Relaxed structures: Pt2Cu5Ge

In Pt2Cu5Ge, one Pt atom in 8 was replaced by Pd or Ag. All runs used one cell of 32 atoms, in which the atoms and the lattice relaxed.

Pt2Cu5Ge (Pbam), relaxed in r2SCAN:
{"group": "Pbam", "cell": {"a": 5.273, "b": 10.509, "c": 3.721}, "sites": [["Cu", "2b", 0, 0, 0.5], ["Cu", "4g", 0.2189, 0.1333, 0], ["Cu", "4h", 0.0293, 0.7512, 0.5], ["Ge", "2d", 0, 0.5, 0.5], ["Pt", "4g", 0.2252, 0.3811, 0]]}

Pt2Cu5Ge (Pbam), relaxed in PBEsol:
{"group": "Pbam", "cell": {"a": 5.246, "b": 10.458, "c": 3.706}, "sites": [["Cu", "2b", 0, 0, 0.5], ["Cu", "4g", 0.2215, 0.1328, 0], ["Cu", "4h", 0.0266, 0.7512, 0.5], ["Ge", "2d", 0, 0.5, 0.5], ["Pt", "4g", 0.2276, 0.3807, 0]]}

Pt2Cu5Ge (Pbam), relaxed in r2SCAN+SOC:
{"group": "Pbam", "cell": {"a": 5.273, "b": 10.509, "c": 3.715}, "sites": [["Cu", "2b", 0, 0, 0.5], ["Cu", "4g", 0.22, 0.1331, 0], ["Cu", "4h", 0.0281, 0.7512, 0.5], ["Ge", "2d", 0, 0.5, 0.5], ["Pt", "4g", 0.2264, 0.3809, 0]]}

Pt2Cu5Ge (Pbam), relaxed in HSE06:
{"group": "Pbam", "cell": {"a": 5.297, "b": 10.558, "c": 3.764}, "sites": [["Cu", "2b", 0, 0, 0.5], ["Cu", "4g", 0.204, 0.1365, 0], ["Cu", "4h", 0.0454, 0.7517, 0.5], ["Ge", "2d", 0, 0.5, 0.5], ["Pt", "4g", 0.209, 0.386, 0]]}

Pt2Cu5Ge (Pbam), relaxed in HISS:
{"group": "Pbam", "cell": {"a": 5.29, "b": 10.548, "c": 3.751}, "sites": [["Cu", "2b", 0, 0, 0.5], ["Cu", "4g", 0.2002, 0.1375, 0], ["Cu", "4h", 0.0496, 0.7518, 0.5], ["Ge", "2d", 0, 0.5, 0.5], ["Pt", "4g", 0.2046, 0.3875, 0]]}

Pd substituting for Pt in Pt2Cu5Ge (Pbam), 1 in 8, relaxed in r2SCAN:
32
Lattice="-5.272 -0.0044 -3.7191 5.272 0.0044 -3.7191 -0.0088 -10.5064 0" pbc="T T T"
Ge -2.642 -10.507 -5.575
Cu -0.005 -10.504 -5.58
Cu -0.163 -7.888 -5.576
Cu 2.476 -7.865 -5.584
Ge -0.016 -5.257 -5.552
Cu 2.619 -5.249 -5.575
Cu -2.48 -2.645 -5.589
Cu 0.154 -2.612 -5.573
Pt 3.825 -9.255 -3.719
Pt -1.463 -9.25 -3.719
Cu -4.125 -9.105 -3.719
Cu 1.148 -9.11 -3.719
Cu 3.789 -6.655 -3.719
Cu -1.496 -6.648 -3.719
Pd -4.109 -6.489 -3.719
Pt 1.197 -6.515 -3.719
Pt -1.209 -4.002 -3.719
Pt 4.108 -4.022 -3.719
Cu -3.794 -3.856 -3.719
Cu 1.483 -3.854 -3.719
Cu -1.153 -1.395 -3.719
Cu 4.121 -1.404 -3.719
Pt -3.82 -1.258 -3.719
Pt 1.452 -1.245 -3.719
Ge -2.642 -10.507 -1.863
Cu -0.005 -10.504 -1.858
Cu -0.163 -7.888 -1.862
Cu 2.476 -7.865 -1.855
Ge -0.016 -5.257 -1.886
Cu 2.619 -5.249 -1.864
Cu 0.154 -2.612 -1.865
Cu -2.48 -2.645 -1.85

Pd substituting for Pt in Pt2Cu5Ge (Pbam), 1 in 8, relaxed in PBEsol:
32
Lattice="-5.2449 -0.0058 -3.7044 5.2449 0.0058 -3.7044 -0.0117 -10.453 0" pbc="T T T"
Ge -2.632 -10.454 -5.555
Cu -0.009 -10.45 -5.557
Cu -0.151 -7.848 -5.554
Cu 2.474 -7.823 -5.562
Cu 2.606 -5.222 -5.554
Cu -2.482 -2.632 -5.565
Cu 0.139 -2.6 -5.552
Ge -0.013 -5.232 -5.536
Pt -1.445 -9.201 -3.704
Pt 3.814 -9.201 -3.704
Cu -4.094 -9.063 -3.704
Cu 1.153 -9.067 -3.704
Cu -1.477 -6.612 -3.704
Cu 3.779 -6.615 -3.704
Pd -4.077 -6.462 -3.704
Pt 1.198 -6.484 -3.704
Pt -1.21 -3.98 -3.704
Pt 4.07 -3.993 -3.704
Cu -3.787 -3.841 -3.704
Cu 1.461 -3.838 -3.704
Cu -1.161 -1.386 -3.704
Cu 4.085 -1.39 -3.704
Pt -3.813 -1.256 -3.704
Pt 1.43 -1.244 -3.704
Ge -2.632 -10.454 -1.854
Cu -0.009 -10.45 -1.851
Cu -0.151 -7.848 -1.854
Ge -0.013 -5.232 -1.872
Cu 2.606 -5.222 -1.855
Cu 0.139 -2.6 -1.856
Cu 2.474 -7.823 -1.847
Cu -2.482 -2.632 -1.844

Pd substituting for Pt in Pt2Cu5Ge (Pbam), 1 in 8, relaxed in r2SCAN+SOC:
32
Lattice="-5.273 -0.0055 -3.7138 5.273 0.0055 -3.7138 -0.0109 -10.5044 0" pbc="T T T"
Ge -2.645 -10.506 -5.568
Cu -0.007 -10.502 -5.572
Cu -0.159 -7.886 -5.567
Cu 2.482 -7.863 -5.576
Cu 2.619 -5.247 -5.566
Cu -2.488 -2.644 -5.582
Cu 0.147 -2.612 -5.565
Ge -0.017 -5.255 -5.541
Pt -1.46 -9.246 -3.714
Pt 3.831 -9.248 -3.714
Cu -4.122 -9.107 -3.714
Cu 1.152 -9.111 -3.714
Cu 3.794 -6.651 -3.714
Cu -1.491 -6.645 -3.714
Pd -4.105 -6.491 -3.714
Pt 1.203 -6.518 -3.714
Pt -1.218 -3.996 -3.714
Pt 4.105 -4.019 -3.714
Cu -3.801 -3.857 -3.714
Cu 1.477 -3.856 -3.714
Cu -1.16 -1.393 -3.714
Cu 4.115 -1.401 -3.714
Pt -3.827 -1.262 -3.714
Pt 1.444 -1.248 -3.714
Ge -2.645 -10.506 -1.86
Cu -0.007 -10.502 -1.855
Cu -0.159 -7.886 -1.86
Cu 2.482 -7.863 -1.852
Ge -0.017 -5.255 -1.887
Cu 2.619 -5.247 -1.862
Cu 0.147 -2.612 -1.863
Cu -2.488 -2.644 -1.845

Pd substituting for Pt in Pt2Cu5Ge (Pbam), 1 in 8, relaxed in HSE06:
32
Lattice="-5.2986 -0.0045 -3.7631 5.2986 0.0045 -3.7631 -0.0091 -10.555 0" pbc="T T T"
Cu -2.41 -2.661 -5.65
Ge -2.656 -10.555 -5.639
Cu -0.004 -10.553 -5.643
Cu -0.248 -7.931 -5.64
Cu 2.408 -7.898 -5.642
Ge -0.021 -5.282 -5.629
Cu 2.634 -5.274 -5.637
Cu 0.239 -2.62 -5.638
Pt 3.765 -9.353 -3.763
Pt -1.557 -9.34 -3.763
Cu -4.223 -9.122 -3.763
Cu 1.077 -9.113 -3.763
Cu -1.573 -6.713 -3.763
Cu 3.732 -6.719 -3.763
Pd -4.207 -6.476 -3.763
Pt 1.115 -6.483 -3.763
Pt -1.132 -4.071 -3.763
Pt 4.205 -4.085 -3.763
Cu -3.738 -3.844 -3.763
Cu 1.562 -3.832 -3.763
Cu -1.081 -1.433 -3.763
Cu 4.22 -1.444 -3.763
Pt -3.758 -1.218 -3.763
Pt 1.548 -1.195 -3.763
Ge -2.656 -10.555 -1.887
Cu -0.004 -10.553 -1.883
Cu -0.248 -7.931 -1.886
Cu 2.408 -7.898 -1.885
Ge -0.021 -5.282 -1.897
Cu 2.634 -5.274 -1.889
Cu -2.41 -2.661 -1.876
Cu 0.239 -2.62 -1.888

Pd substituting for Pt in Pt2Cu5Ge (Pbam), 1 in 8, relaxed in HISS:
32
Lattice="-5.2897 -0.0043 -3.7526 5.2897 0.0043 -3.7526 -0.0085 -10.5413 0" pbc="T T T"
Cu -0.003 -10.54 -5.626
Cu -0.27 -7.923 -5.623
Cu 2.384 -7.888 -5.622
Ge -0.024 -5.275 -5.615
Cu 2.63 -5.267 -5.62
Cu -2.384 -2.658 -5.634
Cu 0.261 -2.616 -5.622
Ge -2.641 -0.001 -5.624
Pt 3.738 -9.357 -3.753
Pt -1.579 -9.343 -3.753
Cu -4.236 -9.104 -3.753
Cu 1.055 -9.09 -3.753
Cu -1.588 -6.715 -3.753
Cu 3.706 -6.718 -3.753
Pd -4.219 -6.457 -3.753
Pt 1.089 -6.454 -3.753
Pt -1.109 -4.082 -3.753
Pt 4.219 -4.092 -3.753
Cu -3.713 -3.831 -3.753
Cu 1.577 -3.815 -3.753
Cu 4.234 -1.452 -3.753
Cu -1.058 -1.44 -3.753
Pt -3.727 -1.201 -3.753
Pt 1.57 -1.176 -3.753
Cu -0.003 -10.54 -1.879
Cu -0.27 -7.923 -1.882
Cu 2.384 -7.888 -1.883
Ge -0.024 -5.275 -1.89
Cu 2.63 -5.267 -1.885
Cu -2.384 -2.658 -1.871
Cu 0.261 -2.616 -1.883
Ge -2.641 -0.001 -1.881

Ag substituting for Pt in Pt2Cu5Ge (Pbam), 1 in 8, relaxed in r2SCAN:
32
Lattice="-5.2834 0.0362 -3.7285 5.2834 -0.0362 -3.7285 0.0725 -10.5314 0" pbc="T T T"
Cu -0.083 -7.903 -5.579
Cu 2.589 -7.928 -5.567
Cu 2.64 -5.268 -5.575
Cu -2.494 -2.624 -5.612
Cu 0.151 -2.61 -5.586
Ge -2.632 0.013 -5.595
Cu 0.01 0.001 -5.59
Ge -0.014 -5.224 -5.516
Pt -1.39 -9.264 -3.729
Pt 3.941 -9.304 -3.729
Cu -4.044 -9.142 -3.729
Cu 1.235 -9.148 -3.729
Cu 3.886 -6.684 -3.729
Ag -3.982 -6.555 -3.729
Cu -1.396 -6.65 -3.729
Pt 1.281 -6.556 -3.729
Pt 4.119 -4.053 -3.729
Pt -1.248 -3.968 -3.729
Cu -3.821 -3.851 -3.729
Cu 1.478 -3.868 -3.729
Cu -1.153 -1.378 -3.729
Cu 4.136 -1.434 -3.729
Pt 1.458 -1.255 -3.729
Pt -3.821 -1.244 -3.729
Cu -0.083 -7.903 -1.878
Cu 2.589 -7.928 -1.89
Cu 2.64 -5.268 -1.882
Ge -0.014 -5.224 -1.941
Cu 0.151 -2.61 -1.871
Ge -2.632 0.013 -1.862
Cu 0.01 0.001 -1.867
Cu -2.494 -2.624 -1.845

Ag substituting for Pt in Pt2Cu5Ge (Pbam), 1 in 8, relaxed in PBEsol:
32
Lattice="-5.2554 0.0336 -3.7132 5.2554 -0.0336 -3.7132 0.0671 -10.478 0" pbc="T T T"
Cu 0.077 -10.477 -5.567
Cu -0.073 -7.864 -5.558
Cu 2.628 -5.242 -5.555
Cu -2.495 -2.612 -5.587
Cu 0.136 -2.598 -5.564
Ge -2.62 0.013 -5.573
Cu 2.582 -7.883 -5.546
Ge -0.01 -5.202 -5.503
Pt 3.924 -9.252 -3.713
Pt -1.373 -9.214 -3.713
Cu -4.015 -9.096 -3.713
Cu 1.238 -9.104 -3.713
Cu -1.382 -6.613 -3.713
Cu 3.874 -6.644 -3.713
Ag -3.959 -6.52 -3.713
Pt 1.28 -6.524 -3.713
Pt 4.08 -4.023 -3.713
Pt -1.248 -3.948 -3.713
Cu 1.457 -3.854 -3.713
Cu -3.813 -3.839 -3.713
Cu -1.161 -1.369 -3.713
Cu 4.099 -1.419 -3.713
Pt 1.436 -1.254 -3.713
Pt -3.814 -1.242 -3.713
Cu 0.077 -10.477 -1.86
Cu -0.073 -7.864 -1.868
Cu 2.582 -7.883 -1.88
Ge -0.01 -5.202 -1.924
Cu 2.628 -5.242 -1.872
Cu 0.136 -2.598 -1.862
Ge -2.62 0.013 -1.853
Cu -2.495 -2.612 -1.84

Ag substituting for Pt in Pt2Cu5Ge (Pbam), 1 in 8, relaxed in r2SCAN+SOC:
32
Lattice="-5.2818 0.0332 -3.7254 5.2818 -0.0332 -3.7254 0.0663 -10.5281 0" pbc="T T T"
Cu -0.085 -7.901 -5.575
Cu 2.587 -7.924 -5.561
Cu 2.637 -5.265 -5.569
Cu -2.498 -2.624 -5.608
Cu 0.147 -2.609 -5.58
Ge -2.631 0.012 -5.59
Cu 0.01 0.001 -5.585
Ge -0.019 -5.223 -5.51
Pt -1.391 -9.259 -3.725
Pt 3.939 -9.298 -3.725
Cu -4.044 -9.143 -3.725
Cu 1.233 -9.146 -3.725
Cu 3.883 -6.679 -3.725
Ag -3.983 -6.555 -3.725
Cu -1.397 -6.647 -3.725
Pt 1.279 -6.555 -3.725
Pt -1.254 -3.965 -3.725
Pt 4.117 -4.048 -3.725
Cu -3.824 -3.853 -3.725
Cu 1.474 -3.868 -3.725
Cu -1.157 -1.376 -3.725
Cu 4.131 -1.43 -3.725
Pt 1.453 -1.255 -3.725
Pt -3.825 -1.249 -3.725
Cu -0.085 -7.901 -1.876
Cu 2.587 -7.924 -1.89
Cu 2.637 -5.265 -1.881
Ge -0.019 -5.223 -1.941
Cu 0.147 -2.609 -1.87
Ge -2.631 0.012 -1.86
Cu 0.01 0.001 -1.866
Cu -2.498 -2.624 -1.843

Ag substituting for Pt in Pt2Cu5Ge (Pbam), 1 in 8, relaxed in HSE06:
32
Lattice="-5.3132 0.0353 -3.7674 5.3132 -0.0353 -3.7674 0.0706 -10.5929 0" pbc="T T T"
Cu -2.433 -2.642 -5.68
Cu 0.011 0 -5.651
Cu -0.161 -7.957 -5.636
Cu 2.527 -7.974 -5.628
Cu 2.658 -5.301 -5.626
Ge -0.025 -5.245 -5.551
Cu 0.231 -2.622 -5.639
Ge -2.645 0.011 -5.643
Pt -1.475 -9.356 -3.767
Pt 3.873 -9.412 -3.767
Cu -4.144 -9.174 -3.767
Cu 1.167 -9.17 -3.767
Cu 3.837 -6.765 -3.767
Cu -1.465 -6.709 -3.767
Ag -4.081 -6.55 -3.767
Pt 1.215 -6.55 -3.767
Pt 4.23 -4.142 -3.767
Pt -1.208 -4.009 -3.767
Cu 1.545 -3.859 -3.767
Cu -3.78 -3.84 -3.767
Cu 4.237 -1.483 -3.767
Cu -1.083 -1.402 -3.767
Pt -3.763 -1.215 -3.767
Pt 1.556 -1.205 -3.767
Ge -0.025 -5.245 -1.983
Cu -0.161 -7.957 -1.899
Cu 2.527 -7.974 -1.907
Cu 2.658 -5.301 -1.908
Cu -2.433 -2.642 -1.854
Cu 0.231 -2.622 -1.896
Ge -2.645 0.011 -1.892
Cu 0.011 0 -1.883

Ag substituting for Pt in Pt2Cu5Ge (Pbam), 1 in 8, relaxed in HISS:
32
Lattice="-5.2987 0.0309 -3.7653 5.2987 -0.0309 -3.7653 0.0618 -10.5662 0" pbc="T T T"
Cu -2.403 -2.638 -5.679
Cu 2.488 -7.951 -5.624
Cu -0.194 -7.938 -5.632
Cu 2.648 -5.286 -5.622
Cu 0.256 -2.615 -5.635
Ge -2.637 0.008 -5.638
Cu 0.012 0 -5.648
Ge -0.033 -5.231 -5.548
Pt 3.828 -9.405 -3.765
Pt -1.506 -9.349 -3.765
Cu -4.164 -9.146 -3.765
Cu 1.132 -9.132 -3.765
Cu 3.797 -6.759 -3.765
Cu -1.486 -6.702 -3.765
Ag -4.099 -6.522 -3.765
Pt 1.179 -6.51 -3.765
Pt 4.244 -4.151 -3.765
Pt -1.185 -4.013 -3.765
Cu -3.75 -3.822 -3.765
Cu 1.558 -3.836 -3.765
Cu 4.249 -1.489 -3.765
Cu -1.057 -1.408 -3.765
Pt -3.726 -1.199 -3.765
Pt 1.579 -1.18 -3.765
Ge -0.033 -5.231 -1.982
Cu 2.488 -7.951 -1.906
Cu -0.194 -7.938 -1.898
Cu 2.648 -5.286 -1.909
Cu -2.403 -2.638 -1.852
Cu 0.256 -2.615 -1.896
Ge -2.637 0.008 -1.892
Cu 0.012 0 -1.883
